Relaxed structures from a DFT study of interstitial Ni in AlF3 (R-3c)

They can include metastable forms and reference structures, such as a clean host or a free molecule. Learned potentials proposed many of the starting structures, and made any amorphous part.

A periodic cell (Al16F48Ni, charge -2), relaxed in r2SCAN:
65
Lattice="-4.884 -8.4593 0 -9.768 0 0 -4.884 -2.8198 -8.323" pbc="T T T"
Al -12.171 -7.1 -8.315
F -11.058 -8.175 -7.416
F -8.691 -3.976 -7.381
F -6.323 -3.22 -7.404
F -9.29 -9.996 -7.288
F -14.159 -9.938 -7.297
F -15.942 -8.206 -7.343
F -8.613 -7.572 -7.26
F -13.595 -3.96 -7.307
F -11.127 -3.253 -7.301
F -13.516 -7.418 -7.152
F -6.851 -5.757 -7.25
F -11.72 -5.71 -7.242
Al -9.731 -8.585 -6.273
Al -7.272 -4.295 -6.296
Al -14.551 -8.521 -6.222
Al -12.2 -4.31 -6.223
F -5.745 -4.483 -5.425
F -7.75 -2.828 -5.383
F -15.625 -9.619 -5.291
F -10.858 -9.553 -5.333
F -10.175 -7.124 -5.342
F -8.4 -5.317 -5.293
F -13.167 -8.895 -5.18
F -8.354 -8.941 -5.153
F -15.043 -7.135 -5.221
F -13.217 -5.367 -5.185
F -10.774 -4.65 -5.19
F -12.59 -2.873 -5.208
Al -9.774 -5.807 -4.198
Al -12.084 -1.474 -4.158
Al -4.969 -5.705 -4.06
Al -7.321 -1.623 -4.091
F -5.759 -2.336 -3.396
F -11.274 -6.201 -3.269
F -6.738 -8.507 -3.195
F -8.885 -6.991 -3.213
F -11.038 -2.605 -3.235
F -11.744 -8.639 -3.075
F -13.639 -6.856 -3.108
Ni -6.832 -5.034 -3.124
F -4.11 -4.245 -3.067
F -7.727 -3.263 -3.077
F -8.93 -1.464 -3.134
F -9.573 -4.531 -2.995
F -3.532 -1.783 -2.926
Al -7.196 -6.995 -2.234
Al -9.596 -2.889 -2.171
Al -12.197 -7.178 -2.121
Al -4.701 -2.875 -2.098
F -8.252 -8.128 -1.104
F -10.742 -7.445 -1.064
F -5.818 -7.446 -1.06
F -12.537 -5.723 -1.076
F -10.751 -3.884 -1.052
F -10.167 -1.496 -1.073
F -5.221 -1.429 -1.104
F -13.154 -8.218 -1.022
F -5.883 -3.778 -1.044
F -7.898 -5.687 -0.869
F -3.425 -3.234 -0.898
F -8.391 -3.157 -0.849
Al -9.748 -0.097 -0.052
Al -4.79 -0.036 -0.063
Al -12.105 -4.328 -0.008

A periodic cell (Al16F48Ni, charge +1, atomic moments summing to 1 μB), relaxed in r2SCAN:
65
Lattice="-4.884 -8.4593 0 -9.768 0 0 -4.884 -2.8198 -8.323" pbc="T T T"
F -14.167 -9.873 -7.287
F -9.305 -9.866 -7.288
F -16.029 -8.106 -7.265
F -11.188 -8.123 -7.292
F -13.599 -7.37 -7.273
F -11.727 -5.636 -7.279
F -6.87 -5.631 -7.261
F -13.602 -3.898 -7.284
F -8.711 -3.881 -7.29
F -11.16 -3.136 -7.272
F -6.26 -3.129 -7.273
F -8.714 -7.396 -7.246
Al -14.569 -8.48 -6.262
Al -9.792 -8.479 -6.267
Al -12.166 -4.225 -6.261
Al -7.274 -4.169 -6.264
F -15.648 -9.496 -5.191
F -10.759 -9.536 -5.203
F -13.181 -8.797 -5.188
F -8.346 -8.848 -5.182
F -10.135 -7.05 -5.186
F -14.984 -7.025 -5.185
F -13.163 -5.293 -5.199
F -8.319 -5.297 -5.227
F -10.743 -4.552 -5.199
F -5.872 -4.586 -5.182
F -12.61 -2.837 -5.196
F -7.719 -2.817 -5.188
Ni -7.284 -7.05 -5.002
Al -14.55 -5.577 -4.12
Al -9.791 -5.608 -4.132
Al -12.173 -1.492 -4.132
Al -7.291 -1.409 -4.135
F -6.871 -8.431 -3.175
F -11.742 -8.451 -3.115
F -13.596 -6.696 -3.105
F -8.719 -6.682 -3.116
F -11.185 -5.962 -3.1
F -6.239 -5.962 -3.082
F -9.302 -4.222 -3.116
F -4.377 -4.189 -3.106
F -11.155 -2.497 -3.101
F -6.269 -2.48 -3.116
F -8.726 -1.739 -3.107
F -3.831 -1.73 -3.088
Al -12.171 -7.056 -2.057
Al -9.718 -2.815 -2.059
Al -4.853 -2.804 -2.053
Al -7.284 -7.032 -2.028
F -8.297 -8.131 -1.055
F -13.172 -8.133 -1.037
F -10.729 -7.372 -1.034
F -5.85 -7.391 -1.039
F -12.6 -5.643 -1.017
F -7.731 -5.629 -1.028
F -10.733 -3.89 -1.028
F -5.855 -3.904 -1.044
F -8.29 -3.139 -1.031
F -3.421 -3.146 -1.01
F -10.166 -1.405 -1.034
F -5.289 -1.403 -1.026
Al -9.735 -8.458 -0.002
Al -12.171 -4.226 -0.008
Al -7.29 -4.209 -0.003
Al -9.713 -0.003 -0.003

A periodic cell (Al38F114Ni, charge +2, atomic moments summing to 2 μB), relaxed in r2SCAN:
153
Lattice="0 0 -12.4844 7.326 9.8692 4.1615 12.21 -1.4099 -4.1615" pbc="T T T"
F 12.629 0.038 -15.619
Al 12.188 1.343 -14.497
F 11.8 2.833 -13.551
F 6.308 0.321 -13.492
F 11.18 0.315 -13.501
F 8.753 1.064 -13.506
F 13.652 1.077 -13.529
F 16.12 5.294 -13.502
Al 4.874 0 -12.461
Al 9.743 -0.02 -12.453
Al 12.212 4.23 -12.439
F 10.773 -1.091 -11.438
F 3.433 -0.332 -11.44
F 8.316 -0.336 -11.423
F 5.308 1.402 -11.412
F 10.187 1.399 -11.432
F 3.449 3.13 -11.39
F 8.335 3.161 -11.434
F 13.237 3.164 -11.445
F 5.879 3.887 -11.429
F 10.776 3.876 -11.445
F 15.677 3.892 -11.434
F 12.623 5.65 -11.444
F 15.671 7.388 -11.446
F 18.103 8.15 -11.442
Al 4.918 2.803 -10.354
Al 9.759 2.807 -10.392
Al 14.672 2.818 -10.393
Al 12.206 7.066 -10.392
Al 17.112 7.06 -10.408
F 2.018 0.007 -9.36
F 11.774 -0.023 -9.367
F 13.641 1.748 -9.367
F 9.348 4.234 -9.367
F 6.331 5.973 -9.352
F 16.116 5.977 -9.367
F 8.749 6.736 -9.367
F 13.648 6.709 -9.367
F 16.663 8.452 -9.352
F 6.889 -0.019 -9.33
F 3.887 1.742 -9.333
F 8.761 1.74 -9.345
F 6.341 2.482 -9.33
F 11.201 2.478 -9.349
F 4.474 4.227 -9.345
F 14.236 4.231 -9.35
F 11.201 5.982 -9.348
F 11.781 8.465 -9.347
Al 12.209 1.367 -8.351
Al 9.734 5.664 -8.35
Al 14.694 5.659 -8.351
Al 2.454 1.402 -8.3
Al 7.336 1.4 -8.299
Al 4.919 5.626 -8.292
F 3.466 0.327 -7.266
F 8.343 0.317 -7.278
F 13.23 0.349 -7.274
F 1.009 1.067 -7.283
F 5.904 1.074 -7.25
F 10.789 1.066 -7.274
F 2.867 2.817 -7.272
F 12.662 2.795 -7.287
F 5.905 4.548 -7.261
F 10.745 4.558 -7.287
F 15.665 4.58 -7.274
F 8.342 5.289 -7.274
F 13.23 5.337 -7.288
F 10.184 7.045 -7.274
F 5.331 7.052 -7.276
F 15.064 7.052 -7.273
F 8.314 8.811 -7.289
F 7.777 2.803 -7.245
F 13.195 8.785 -7.246
Al 12.213 4.231 -6.431
Al 9.773 -0.039 -6.262
Al 9.735 8.477 -6.263
Al 4.886 0.036 -6.193
Al 7.331 4.221 -6.232
Al 14.645 8.463 -6.232
F 6.322 -0.326 -5.173
F 11.195 -0.325 -5.204
F 4.453 1.428 -5.168
F 9.338 1.387 -5.215
F 14.214 1.445 -5.177
F 6.344 3.155 -5.168
F 3.885 3.896 -5.185
F 8.8 3.89 -5.177
F 6.935 5.633 -5.19
F 16.667 5.628 -5.204
F 8.776 7.389 -5.203
F 13.624 7.357 -5.176
F 18.529 7.366 -5.211
F 6.34 8.133 -5.211
F 11.187 8.141 -5.215
F 16.066 8.099 -5.19
F 11.254 3.183 -5.142
F 13.6 3.924 -5.143
F 11.785 5.586 -5.142
Al 12.198 -1.406 -4.175
Al 9.659 2.733 -4.154
Al 14.786 2.767 -4.154
Al 17.101 7.036 -4.175
Al 7.339 7.061 -4.175
Al 12.192 7.191 -4.154
Al 4.892 2.832 -4.137
Ni 12.213 4.231 -3.692
F 2.881 0.019 -3.1
F 7.756 0.017 -3.105
F 5.89 1.754 -3.089
F 10.792 1.783 -3.122
F 3.456 2.513 -3.085
F 8.316 2.501 -3.068
F 13.185 2.573 -3.109
F 5.325 4.245 -3.117
F 10.291 4.216 -3.109
F 15.041 4.223 -3.121
F 13.162 5.901 -3.108
F 8.374 5.965 -3.135
F 5.919 6.726 -3.127
F 10.804 6.683 -3.122
F 15.635 6.687 -3.134
F 7.779 8.448 -3.118
F 17.521 8.433 -3.127
F 12.663 8.469 -3.067
Al 2.451 1.417 -2.071
Al 4.919 5.662 -2.101
Al 7.33 9.852 -2.084
Al 7.299 1.392 -2.032
Al 9.725 5.694 -2.013
Al 14.724 5.652 -2.013
F 3.902 4.573 -1.053
F 13.628 4.572 -1.066
F 11.208 5.285 -1.067
F 1.427 0.369 -1.029
F 3.868 1.095 -1.008
F 6.895 2.816 -1.012
F 8.762 4.559 -1.045
F 6.327 5.302 -1.037
F 9.339 7.082 -1.017
F 14.223 7.054 -1.045
F 11.201 8.809 -1.021
F 16.084 8.791 -1.036
F 8.76 9.544 -1.029
Al 7.316 4.226 0.023
Al 9.767 8.494 0.031
Al 14.658 8.472 0.023
F 7.749 5.646 1.039
F 5.873 7.372 1.043
F 8.326 8.138 1.047
F 10.773 7.399 1.052
F 13.226 8.122 1.05
Al 7.313 7.058 2.077
F 6.886 8.471 3.112

A periodic cell (Al38F114Ni), relaxed in r2SCAN:
153
Lattice="0 0 -12.4844 7.326 9.8692 4.1615 12.21 -1.4099 -4.1615" pbc="T T T"
F 12.623 0.042 -15.622
Al 12.079 1.401 -14.542
F 6.324 0.344 -13.528
F 11.191 0.252 -13.489
F 8.758 1.065 -13.51
F 13.587 1.056 -13.539
F 16.082 5.285 -13.513
F 11.71 2.675 -13.254
Al 4.896 0.004 -12.485
Al 9.752 -0.015 -12.462
Al 12.198 4.214 -12.444
F 12.64 5.653 -11.452
F 10.756 -1.085 -11.414
F 3.462 -0.331 -11.445
F 8.324 -0.34 -11.429
F 5.329 1.406 -11.437
F 10.175 1.401 -11.426
F 8.351 3.168 -11.448
F 13.242 3.195 -11.399
F 5.921 3.899 -11.432
F 10.777 3.935 -11.37
F 15.685 3.885 -11.432
F 15.667 7.397 -11.447
F 18.102 8.137 -11.441
Al 12.21 -1.407 -10.405
Al 4.906 2.821 -10.4
Al 9.767 2.82 -10.39
Al 14.667 2.817 -10.393
Al 12.218 7.057 -10.408
Al 17.095 7.061 -10.406
F 2.024 0.003 -9.368
F 6.894 -0.007 -9.364
F 11.787 -0.006 -9.361
F 8.754 1.744 -9.362
F 13.651 1.729 -9.378
F 3.852 1.774 -9.383
F 6.322 2.476 -9.356
F 11.197 2.469 -9.359
F 4.482 4.231 -9.359
F 6.324 5.99 -9.358
F 11.194 5.992 -9.382
F 16.091 5.98 -9.368
F 8.756 6.715 -9.361
F 13.647 6.707 -9.366
F 11.799 8.467 -9.368
F 9.328 4.222 -9.34
F 14.251 4.224 -9.347
F 16.649 8.448 -9.349
Al 2.417 1.429 -8.341
Al 7.329 1.4 -8.321
Al 12.217 1.402 -8.331
Al 4.902 5.637 -8.31
Al 9.771 5.646 -8.331
Al 14.662 5.642 -8.324
F 8.335 0.3 -7.319
F 13.231 0.347 -7.279
F 3.449 0.364 -7.294
F 0.999 1.074 -7.286
F 5.897 1.072 -7.283
F 10.781 1.053 -7.294
F 2.853 2.833 -7.302
F 7.761 2.805 -7.278
F 12.667 2.825 -7.331
F 5.922 4.575 -7.275
F 10.807 4.599 -7.315
F 15.685 4.578 -7.285
F 8.36 5.292 -7.264
F 13.235 5.301 -7.275
F 5.312 7.06 -7.284
F 10.182 7.065 -7.296
F 15.079 7.051 -7.284
F 8.336 8.831 -7.283
F 13.222 8.794 -7.286
Al 4.878 0.007 -6.252
Al 9.761 -0.026 -6.269
Al 12.213 4.205 -6.271
Al 9.768 8.473 -6.255
Al 7.355 4.215 -6.229
Al 14.648 8.453 -6.238
F 11.111 3.045 -5.415
F 9.259 1.365 -5.256
F 6.314 -0.349 -5.215
F 11.19 -0.335 -5.219
F 4.469 1.41 -5.2
F 14.26 1.421 -5.204
F 6.326 3.15 -5.208
F 8.768 3.849 -5.179
F 3.886 3.881 -5.202
F 13.67 3.854 -5.241
F 6.934 5.635 -5.193
F 11.79 5.604 -5.189
F 16.686 5.631 -5.206
F 8.763 7.399 -5.214
F 13.634 7.379 -5.207
F 18.536 7.379 -5.202
F 6.323 8.13 -5.211
F 11.193 8.101 -5.209
F 16.08 8.106 -5.2
Al 12.203 -1.382 -4.161
Al 9.788 2.698 -4.186
Al 4.901 2.82 -4.162
Al 14.748 2.83 -4.204
Al 17.1 7.04 -4.165
Al 7.338 7.066 -4.177
Al 12.208 7.05 -4.168
F 15.111 4.253 -3.152
F 2.877 0.016 -3.117
F 7.755 0.011 -3.135
F 10.544 1.4 -3.123
F 5.907 1.755 -3.119
F 3.471 2.489 -3.116
F 8.338 2.502 -3.115
F 13.394 2.47 -3.071
Ni 11.942 3.653 -3.099
F 5.34 4.243 -3.144
F 10.154 4.287 -3.144
F 8.342 6.012 -3.111
F 13.24 6.003 -3.118
F 5.909 6.733 -3.136
F 10.791 6.712 -3.097
F 15.676 6.711 -3.108
F 17.532 8.446 -3.137
F 7.757 8.475 -3.132
F 12.621 8.465 -3.134
Al 2.452 1.421 -2.079
Al 7.34 1.414 -2.08
Al 14.666 5.635 -2.069
Al 4.923 5.655 -2.107
Al 9.745 5.692 -2.044
F 3.934 4.563 -1.075
F 6.342 5.312 -1.051
F 16.083 8.771 -1.06
F 1.43 0.362 -1.041
F 3.881 1.075 -1.035
F 6.915 2.825 -1.034
F 13.629 4.546 -1.042
F 8.761 4.578 -1.044
F 11.165 5.289 -1
F 14.23 7.034 -1.028
F 9.328 7.078 -1.02
F 11.19 8.808 -1.05
F 8.757 9.546 -1.033
Al 7.337 4.237 0.005
Al 9.769 8.488 0.012
Al 14.658 8.463 -0.006
F 3.524 3.171 1.001
F 7.76 5.654 1.038
F 5.9 7.387 1.043
F 10.786 7.408 1.033
F 13.229 8.129 1.041
F 8.342 8.145 1.057
Al 7.33 7.063 2.086
F 6.907 8.472 3.127

A periodic cell (Al38F114Ni, charge -2), relaxed in r2SCAN:
153
Lattice="0 0 -12.4844 7.326 9.8692 4.1615 12.21 -1.4099 -4.1615" pbc="T T T"
F 12.672 -0.043 -15.615
Al 12.295 1.521 -14.694
F 11.234 0.37 -13.567
F 6.314 0.341 -13.538
F 13.659 1.046 -13.504
F 8.748 1.062 -13.541
F 16.113 5.319 -13.401
F 11.619 2.812 -13.322
Al 0.029 -0.003 -12.485
Al 4.888 -0.003 -12.496
Al 9.826 0.02 -12.537
Al 12.205 4.236 -12.467
F 10.828 -1.063 -11.491
F 3.474 -0.367 -11.453
F 8.398 -0.388 -11.459
F 3.484 3.116 -11.452
F 8.371 3.15 -11.474
F 13.277 3.17 -11.467
F 5.941 3.857 -11.45
F 15.703 7.368 -11.467
F 18.137 8.08 -11.454
F 5.326 1.391 -11.448
F 10.193 1.406 -11.444
F 15.723 3.854 -11.42
F 12.676 5.624 -11.396
F 10.825 3.94 -11.307
Al 4.891 2.816 -10.424
Al 9.78 2.82 -10.411
Al 14.675 2.799 -10.419
Al 12.232 7.044 -10.412
Al 17.125 7.036 -10.407
F 2.038 -0.023 -9.372
F 6.926 0.013 -9.422
F 11.803 -0.013 -9.392
F 3.913 1.732 -9.36
F 8.767 1.749 -9.374
F 13.647 1.738 -9.389
F 11.196 2.449 -9.361
F 6.327 2.467 -9.368
F 4.502 4.223 -9.36
F 9.31 4.217 -9.359
F 14.268 4.22 -9.395
F 6.332 5.984 -9.365
F 11.202 5.988 -9.373
F 16.094 5.978 -9.381
F 8.771 6.701 -9.351
F 13.682 6.737 -9.39
F 11.802 8.457 -9.385
F 16.705 8.46 -9.395
Al 2.459 1.401 -8.35
Al 7.338 1.381 -8.345
Al 12.222 1.388 -8.339
Al 4.924 5.621 -8.307
Al 9.778 5.62 -8.328
Al 14.662 5.632 -8.345
F 10.785 4.518 -7.355
F 13.172 5.301 -7.432
F 13.268 8.806 -7.358
F 3.471 0.326 -7.297
F 8.359 0.279 -7.343
F 13.222 0.305 -7.314
F 5.913 1.018 -7.312
F 1.054 1.051 -7.277
F 10.793 1.059 -7.307
F 2.901 2.796 -7.279
F 7.747 2.778 -7.282
F 12.634 2.793 -7.317
F 5.929 4.532 -7.296
F 15.677 4.564 -7.312
F 8.346 5.276 -7.281
F 10.197 7.022 -7.292
F 15.092 7.023 -7.291
F 8.372 8.772 -7.304
F 5.368 7.011 -7.241
Al 4.898 -0.045 -6.266
Al 9.799 -0.026 -6.281
Al 12.232 4.228 -6.29
Al 14.651 8.436 -6.261
Al 7.341 4.201 -6.237
Al 9.795 8.427 -6.231
F 13.759 4.013 -5.44
F 11.77 5.705 -5.395
F 9.313 1.395 -5.318
F 11.122 3.193 -5.277
F 18.532 7.384 -5.261
F 13.544 7.455 -5.308
F 11.215 -0.358 -5.218
F 6.341 -0.346 -5.216
F 4.485 1.389 -5.236
F 14.245 1.389 -5.24
F 6.309 3.139 -5.204
F 3.881 3.864 -5.198
F 8.744 3.859 -5.216
F 6.894 5.612 -5.207
F 16.675 5.642 -5.197
F 8.729 7.364 -5.237
F 6.316 8.098 -5.171
F 11.202 8.097 -5.208
F 16.056 8.08 -5.169
Al 9.741 2.726 -4.182
Al 4.884 2.788 -4.162
Al 17.151 7.044 -4.173
Al 14.524 2.817 -4.054
Al 12.168 6.903 -4.087
Al 7.335 7.01 -4.146
F 13.726 6.216 -3.366
F 8.206 2.362 -3.266
F 10.59 1.544 -3.173
F 3.438 2.451 -3.161
F 17.633 8.487 -3.184
F 7.74 -0.059 -3.107
F 2.877 -0.007 -3.134
F 5.841 1.693 -3.111
Ni 12.655 3.501 -3.111
F 5.291 4.191 -3.106
F 15.388 4.287 -3.078
F 11.754 5.276 -3.08
F 8.348 5.954 -3.136
F 5.902 6.657 -3.101
F 10.53 7.073 -3.142
F 7.764 8.439 -3.133
F 12.624 8.397 -3.102
F 9.884 4.039 -3.011
F 15.945 6.767 -2.928
Al 9.887 5.654 -2.154
Al 2.442 1.407 -2.085
Al 7.316 1.383 -2.103
Al 14.788 5.635 -2.094
Al 7.354 9.859 -2.112
Al 4.842 5.598 -2.044
F 1.445 0.304 -1.071
F 3.882 1.052 -1.054
F 6.94 2.822 -1.08
F 14.278 7.061 -1.064
F 16.118 8.799 -1.056
F 3.839 4.546 -1.026
F 8.75 4.649 -1.022
F 13.635 4.703 -1.018
F 6.29 5.285 -1.017
F 9.331 7.052 -1.028
F 11.221 8.797 -1.026
F 8.763 9.521 -1.04
F 11.106 5.365 -0.839
Al 7.358 4.235 -0.024
Al 9.783 8.439 -0.012
Al 14.678 8.438 -0.023
F 6.01 7.378 0.967
F 10.803 7.389 1.041
F 13.237 8.098 1.011
F 7.772 5.613 1.075
F 8.383 8.119 1.068
Al 7.36 7.041 2.078
F 6.917 8.449 3.114

A periodic cell (Al38F114Ni, charge -1, atomic moments summing to 0.9 μB), relaxed in r2SCAN:
153
Lattice="0 0 -12.4844 7.326 9.8692 4.1615 12.21 -1.4099 -4.1615" pbc="T T T"
F 12.624 -0.158 -15.489
Al 12.275 1.374 -14.521
F 6.307 0.314 -13.519
F 11.203 0.315 -13.508
F 8.729 1.065 -13.534
F 13.684 1.058 -13.456
F 16.101 5.303 -13.497
F 11.735 2.745 -13.374
Al 4.872 -0.015 -12.482
Al 9.766 0.011 -12.494
Al 12.204 4.218 -12.5
F 18.091 8.076 -11.461
F 10.763 -1.062 -11.431
F 3.443 -0.351 -11.444
F 8.336 -0.337 -11.45
F 5.321 1.384 -11.433
F 10.171 1.411 -11.44
F 3.511 3.115 -11.43
F 8.33 3.151 -11.437
F 13.226 3.168 -11.42
F 5.905 3.881 -11.419
F 10.786 3.906 -11.389
F 15.667 3.882 -11.436
F 12.627 5.631 -11.431
F 15.66 7.404 -11.418
Al 12.203 -1.403 -10.403
Al 4.902 2.796 -10.383
Al 9.766 2.825 -10.4
Al 14.65 2.819 -10.399
Al 12.209 7.04 -10.412
Al 17.092 7.045 -10.399
F 2.024 -0.013 -9.351
F 6.906 0.011 -9.38
F 11.785 0.002 -9.358
F 8.761 1.75 -9.357
F 6.337 2.477 -9.361
F 11.187 2.469 -9.351
F 9.323 4.23 -9.357
F 14.242 4.234 -9.364
F 6.318 5.984 -9.354
F 11.191 5.981 -9.366
F 16.09 5.974 -9.362
F 8.759 6.719 -9.363
F 13.664 6.726 -9.394
F 11.783 8.439 -9.358
F 16.672 8.457 -9.357
F 3.91 1.721 -9.323
F 13.637 1.757 -9.348
F 4.476 4.214 -9.35
Al 2.458 1.395 -8.297
Al 7.332 1.399 -8.319
Al 12.205 1.409 -8.314
Al 4.879 5.637 -8.321
Al 9.756 5.643 -8.329
Al 14.653 5.65 -8.335
Al 7.326 9.848 -8.315
F 13.171 5.348 -7.378
F 8.339 0.31 -7.304
F 13.208 0.32 -7.293
F 1.013 1.067 -7.264
F 5.895 1.086 -7.28
F 10.777 1.065 -7.272
F 7.734 2.82 -7.292
F 12.595 2.826 -7.279
F 5.881 4.561 -7.287
F 10.764 4.571 -7.307
F 15.655 4.581 -7.281
F 8.313 5.308 -7.295
F 5.306 7.035 -7.265
F 10.19 7.036 -7.277
F 15.087 7.059 -7.301
F 8.336 8.727 -7.309
F 13.229 8.797 -7.306
F 3.427 0.341 -7.244
F 2.881 2.806 -7.245
Al 7.298 4.236 -6.257
Al 12.215 4.282 -6.281
Al 14.656 8.464 -6.254
Al 4.883 0.005 -6.242
Al 9.769 -0.01 -6.241
Al 9.755 8.448 -6.24
F 13.72 4.005 -5.378
F 9.275 1.416 -5.265
F 11.789 5.698 -5.271
F 13.605 7.425 -5.275
F 6.318 -0.352 -5.217
F 11.187 -0.335 -5.171
F 4.467 1.411 -5.216
F 6.292 3.159 -5.208
F 11.088 3.229 -5.236
F 3.871 3.897 -5.196
F 8.703 3.886 -5.238
F 6.885 5.643 -5.202
F 16.676 5.655 -5.202
F 8.743 7.382 -5.199
F 18.527 7.394 -5.205
F 6.309 8.123 -5.194
F 11.172 8.115 -5.198
F 16.074 8.117 -5.188
Al 4.874 2.816 -4.162
Al 9.624 2.786 -4.158
Al 12.216 7.05 -4.167
Al 7.313 7.052 -4.153
Al 17.111 7.053 -4.153
Al 14.691 2.792 -4.107
Ni 12.557 2.802 -3.651
F 3.431 2.443 -3.184
F 8.14 2.469 -3.196
F 12.572 8.536 -3.185
F 2.856 -0.019 -3.132
F 7.722 -0.003 -3.118
F 5.818 1.712 -3.095
F 10.498 1.674 -3.092
F 5.289 4.221 -3.111
F 9.877 4.186 -3.109
F 15.16 4.278 -3.117
F 8.315 6.034 -3.09
F 13.451 6.319 -3.15
F 5.88 6.706 -3.117
F 10.799 6.682 -3.115
F 7.73 8.476 -3.128
F 17.561 8.472 -3.124
F 12.2 4.447 -2.997
F 15.785 6.73 -3.029
Al 2.447 1.388 -2.103
Al 7.277 1.398 -2.072
Al 4.871 5.641 -2.068
Al 9.773 5.62 -2.077
Al 14.668 5.64 -2.071
F 3.884 1.029 -1.064
F 2.145 2.821 -1.136
F 9.338 7.06 -1.058
F 1.421 0.342 -1.043
F 6.876 2.807 -1.02
F 3.906 4.578 -1.007
F 8.725 4.592 -1.007
F 13.679 4.608 -0.971
F 6.308 5.302 -1.029
F 14.269 7.037 -0.982
F 11.205 8.798 -1.038
F 16.087 8.803 -1.033
F 8.752 9.526 -1.039
F 11.121 5.312 -0.938
Al 7.314 4.226 0.012
Al 9.768 8.445 -0.013
Al 14.651 8.457 0.008
F 5.935 7.382 1.015
F 10.774 7.385 1.038
F 8.344 8.112 1.039
F 13.206 8.131 1.04
F 7.746 5.625 1.065
Al 7.331 7.045 2.079
F 6.899 8.461 3.104

A periodic cell (Al38F114Ni, charge +1, atomic moments summing to 1 μB), relaxed in r2SCAN:
153
Lattice="0 0 -12.4844 7.326 9.8692 4.1615 12.21 -1.4099 -4.1615" pbc="T T T"
F 12.625 0.003 -15.613
Al 12.215 1.338 -14.525
F 6.316 0.337 -13.515
F 11.185 0.323 -13.523
F 8.759 1.071 -13.526
F 13.646 1.061 -13.514
F 11.818 2.815 -13.531
Al 4.882 0.006 -12.475
Al 9.748 -0.008 -12.471
Al 12.212 4.239 -12.442
F 3.483 3.159 -11.452
F 15.66 7.388 -11.453
F 18.099 8.132 -11.455
F 10.773 -1.068 -11.442
F 3.443 -0.328 -11.446
F 8.322 -0.332 -11.44
F 5.318 1.409 -11.432
F 10.186 1.41 -11.448
F 8.338 3.165 -11.444
F 13.228 3.164 -11.446
F 5.897 3.894 -11.439
F 10.778 3.884 -11.447
F 15.665 3.891 -11.45
F 12.627 5.654 -11.447
Al 4.904 2.815 -10.389
Al 9.761 2.815 -10.397
Al 14.665 2.82 -10.398
Al 12.209 7.068 -10.396
Al 17.092 7.058 -10.414
F 2.017 0.009 -9.367
F 6.9 -0.005 -9.357
F 11.786 0 -9.365
F 8.757 1.744 -9.361
F 3.879 1.752 -9.357
F 13.644 1.757 -9.362
F 6.326 2.483 -9.352
F 11.199 2.479 -9.364
F 4.466 4.233 -9.366
F 9.35 4.232 -9.365
F 14.237 4.235 -9.366
F 6.322 5.978 -9.364
F 11.199 5.988 -9.364
F 16.092 5.986 -9.369
F 8.755 6.719 -9.368
F 13.642 6.714 -9.364
F 11.785 8.471 -9.359
F 16.662 8.462 -9.364
Al 2.458 1.401 -8.308
Al 7.329 1.404 -8.316
Al 12.211 1.404 -8.33
Al 4.897 5.637 -8.318
Al 9.761 5.65 -8.332
Al 14.665 5.649 -8.333
F 3.461 0.329 -7.277
F 8.34 0.328 -7.287
F 13.229 0.349 -7.282
F 1.015 1.076 -7.283
F 5.896 1.067 -7.277
F 10.78 1.067 -7.282
F 2.87 2.817 -7.276
F 7.752 2.816 -7.277
F 12.627 2.819 -7.28
F 5.89 4.562 -7.285
F 10.779 4.58 -7.282
F 15.671 4.575 -7.288
F 8.334 5.3 -7.289
F 13.233 5.304 -7.281
F 5.311 7.051 -7.284
F 10.187 7.056 -7.284
F 15.072 7.054 -7.283
F 8.325 8.804 -7.293
F 13.211 8.796 -7.271
Al 9.771 -0.023 -6.261
Al 7.317 4.235 -6.254
Al 12.217 4.237 -6.285
Al 9.755 8.473 -6.258
Al 0.004 0.006 -6.246
Al 4.889 0.01 -6.226
Al 14.651 8.462 -6.242
F 6.321 -0.336 -5.197
F 11.198 -0.335 -5.207
F 4.465 1.417 -5.194
F 9.34 1.386 -5.205
F 14.243 1.418 -5.198
F 6.325 3.162 -5.201
F 11.183 3.181 -5.196
F 3.884 3.895 -5.201
F 8.752 3.887 -5.212
F 13.645 3.865 -5.199
F 6.911 5.649 -5.21
F 11.805 5.648 -5.2
F 16.677 5.636 -5.211
F 8.763 7.398 -5.208
F 13.641 7.388 -5.191
F 18.535 7.384 -5.213
F 6.321 8.142 -5.22
F 11.191 8.14 -5.207
F 16.085 8.117 -5.207
Al 4.893 2.828 -4.158
Al 9.706 2.785 -4.201
Al 14.743 2.804 -4.197
Al 17.106 7.046 -4.18
Al 7.321 7.075 -4.184
Al 12.198 7.106 -4.182
F 2.881 0.016 -3.114
F 7.753 0.008 -3.119
F 5.899 1.756 -3.115
F 10.824 1.826 -3.121
F 13.298 2.448 -3.092
F 3.461 2.496 -3.112
F 8.342 2.478 -3.115
Ni 12.144 4.112 -3.121
F 5.329 4.246 -3.135
F 15.059 4.234 -3.128
F 10.125 4.28 -3.15
F 8.32 6.01 -3.117
F 13.211 5.968 -3.121
F 5.895 6.739 -3.141
F 10.786 6.699 -3.114
F 15.66 6.709 -3.136
F 17.526 8.447 -3.132
F 7.756 8.473 -3.133
F 12.635 8.455 -3.108
Al 2.45 1.415 -2.082
Al 7.316 1.405 -2.067
Al 4.912 5.659 -2.107
Al 14.703 5.662 -2.061
Al 9.706 5.706 -2.045
F 3.917 4.571 -1.061
F 6.331 5.312 -1.051
F 14.232 7.055 -1.051
F 1.43 0.35 -1.043
F 3.877 1.082 -1.032
F 6.907 2.825 -1.039
F 8.754 4.581 -1.044
F 13.639 4.592 -1.041
F 11.174 5.288 -1.044
F 16.103 5.304 -1.041
F 9.324 7.085 -1.024
F 11.199 8.804 -1.035
F 16.086 8.789 -1.047
F 8.761 9.549 -1.035
Al 7.32 4.232 0.006
Al 9.768 8.491 0.018
Al 14.656 8.469 0.004
Al 19.529 8.452 -0.019
F 7.753 5.646 1.033
F 5.891 7.384 1.032
F 10.778 7.402 1.041
F 8.336 8.14 1.049
F 13.224 8.125 1.041
Al 7.325 7.052 2.074
F 6.892 8.46 3.111
